Relaxed structures: ZnS

A uniaxial stress strained ZnS along [11-20]. Positive strain is tensile. The atoms and the rest of the lattice relaxed, so that the only stress is the imposed one.

ZnS (P63mc), -1.2% uniaxial strain along [11-20], relaxed in r2SCAN (VASP):
{"group": "Cmc2_1", "cell": {"a": 3.764, "b": 6.628, "c": 43.637}, "sites": [["S", "4a", 0, 0.0005, 0.7323], ["S", "4a", 0, 0.0016, 0.4465], ["S", "4a", 0, 0.3308, 0.0178], ["S", "4a", 0, 0.3319, 0.1609], ["S", "4a", 0, 0.3332, 0.8037], ["S", "4a", 0, 0.3344, 0.3751], ["S", "4a", 0, 0.3409, 0.5892], ["Zn", "4a", 0, 0, 0.4999], ["Zn", "4a", 0, 0.0019, 0.7858], ["Zn", "4a", 0, 0.3276, 0.0712], ["Zn", "4a", 0, 0.3308, 0.2144], ["Zn", "4a", 0, 0.3328, 0.4285], ["Zn", "4a", 0, 0.3343, 0.8572], ["Zn", "4a", 0, 0.3365, 0.6428]]}

ZnS (P63mc), +1.2% uniaxial strain along [11-20], relaxed in r2SCAN (VASP):
{"group": "Cmc2_1", "cell": {"a": 3.855, "b": 6.566, "c": 43.477}, "sites": [["S", "4a", 0, 0.0005, 0.9464], ["S", "4a", 0, 0.0019, 0.7322], ["S", "4a", 0, 0.3284, 0.0891], ["S", "4a", 0, 0.3318, 0.3036], ["S", "4a", 0, 0.3347, 0.875], ["S", "4a", 0, 0.3347, 0.5177], ["S", "4a", 0, 0.336, 0.6607], ["Zn", "4a", 0, 0.001, 0], ["Zn", "4a", 0, 0.0036, 0.7859], ["Zn", "4a", 0, 0.3288, 0.1429], ["Zn", "4a", 0, 0.3299, 0.3573], ["Zn", "4a", 0, 0.3358, 0.5713], ["Zn", "4a", 0, 0.3361, 0.9287], ["Zn", "4a", 0, 0.3373, 0.7145]]}

ZnS (P63mc), +1.2% uniaxial strain along [11-20], relaxed in PBEsol (VASP):
{"group": "Cmc2_1", "cell": {"a": 3.834, "b": 6.532, "c": 43.208}, "sites": [["S", "4a", 0, 0.0009, 0.7321], ["S", "4a", 0, 0.0032, 0.4463], ["S", "4a", 0, 0.3255, 0.0891], ["S", "4a", 0, 0.3318, 0.8749], ["S", "4a", 0, 0.334, 0.3035], ["S", "4a", 0, 0.3367, 0.6608], ["S", "4a", 0, 0.3381, 0.5177], ["Zn", "4a", 0, 0.0014, 0.7859], ["Zn", "4a", 0, 0.0025, 0.5001], ["Zn", "4a", 0, 0.3278, 0.143], ["Zn", "4a", 0, 0.3323, 0.9287], ["Zn", "4a", 0, 0.3327, 0.3573], ["Zn", "4a", 0, 0.3364, 0.7145], ["Zn", "4a", 0, 0.3388, 0.5714]]}

ZnS (P63mc), +2.4% uniaxial strain along [11-20], relaxed in r2SCAN (VASP):
{"group": "Cmc2_1", "cell": {"a": 3.901, "b": 6.53, "c": 43.378}, "sites": [["S", "4a", 0, 0.0087, 0.7321], ["S", "4a", 0, 0.0123, 0.4463], ["S", "4a", 0, 0.3101, 0.0891], ["S", "4a", 0, 0.3297, 0.8749], ["S", "4a", 0, 0.333, 0.3035], ["S", "4a", 0, 0.3485, 0.6607], ["S", "4a", 0, 0.3509, 0.5176], ["Zn", "4a", 0, 0.0044, 0.7859], ["Zn", "4a", 0, 0.0132, 0.5001], ["Zn", "4a", 0, 0.3137, 0.143], ["Zn", "4a", 0, 0.3253, 0.9287], ["Zn", "4a", 0, 0.3321, 0.3573], ["Zn", "4a", 0, 0.3467, 0.7145], ["Zn", "4a", 0, 0.3518, 0.5714]]}

ZnS (P63mc), +2.4% uniaxial strain along [11-20], other dimensions held, relaxed in r2SCAN (VASP):
{"group": "Cmc2_1", "cell": {"a": 3.901, "b": 6.599, "c": 43.554}, "sites": [["S", "4a", 0, 0.002, 0.7321], ["S", "4a", 0, 0.003, 0.4463], ["S", "4a", 0, 0.325, 0.0891], ["S", "4a", 0, 0.3313, 0.8749], ["S", "4a", 0, 0.3337, 0.3035], ["S", "4a", 0, 0.3374, 0.5176], ["S", "4a", 0, 0.3376, 0.6607], ["Zn", "4a", 0, 0.001, 0.5001], ["Zn", "4a", 0, 0.0024, 0.786], ["Zn", "4a", 0, 0.3263, 0.143], ["Zn", "4a", 0, 0.3326, 0.3573], ["Zn", "4a", 0, 0.3332, 0.9287], ["Zn", "4a", 0, 0.3381, 0.7146], ["Zn", "4a", 0, 0.3384, 0.5715]]}
